Relaxed structures: RuZrTiN3

The amount of S in RuZrTiN3 was varied, by putting it in place of one N atom (next to 3 Ru and 3 Ti) in cells of 24 and 12 atoms. In each cell the atoms and the lattice relaxed.

S substituting for N (next to 3 Ru and 3 Ti) in RuZrTiN3 (P3m1), 8.33% S, relaxed in PBEsol (VASP):
{"group": "P3m1", "cell": {"a": 6.368, "c": 7.362}, "sites": [["N", "1b", "1/3", "2/3", 0.8189], ["N", "1c", "2/3", "1/3", 0.1584], ["N", "3d", 0.0077, 0.5038, 0.4886], ["N", "3d", 0.1657, 0.3315, 0.1687], ["N", "3d", 0.3354, 0.1677, 0.8083], ["Ru", "1c", "2/3", "1/3", 0.6861], ["Ru", "3d", 0.1709, 0.3417, 0.6957], ["S", "1a", 0, 0, 0.4974], ["Ti", "1b", "1/3", "2/3", 0.3708], ["Ti", "3d", 0.377, 0.1885, 0.3341], ["Zr", "1a", 0, 0, 0.9945], ["Zr", "3d", 0.5003, 0.0006, 0.996]]}

S substituting for N (next to 3 Ru and 3 Ti) in RuZrTiN3 (P3m1), 16.7% S, relaxed in PBEsol (VASP):
12
Lattice="1.5952 -2.7629 0 -3.1903 0 0 0 0 -15.3947" pbc="T T T"
Zr 0 0 -15.045
N 0 -1.842 -13.671
Ru -1.595 -0.921 -12.642
N 0 0 -11.593
Ti 0 -1.842 -10.638
N -1.595 -0.921 -9.331
Zr 0 0 -8.013
N 0 -1.842 -6.641
Ru -1.595 -0.921 -5.924
S 0 0 -3.613
Ti 0 -1.842 -2.035
N -1.595 -0.921 -0.919
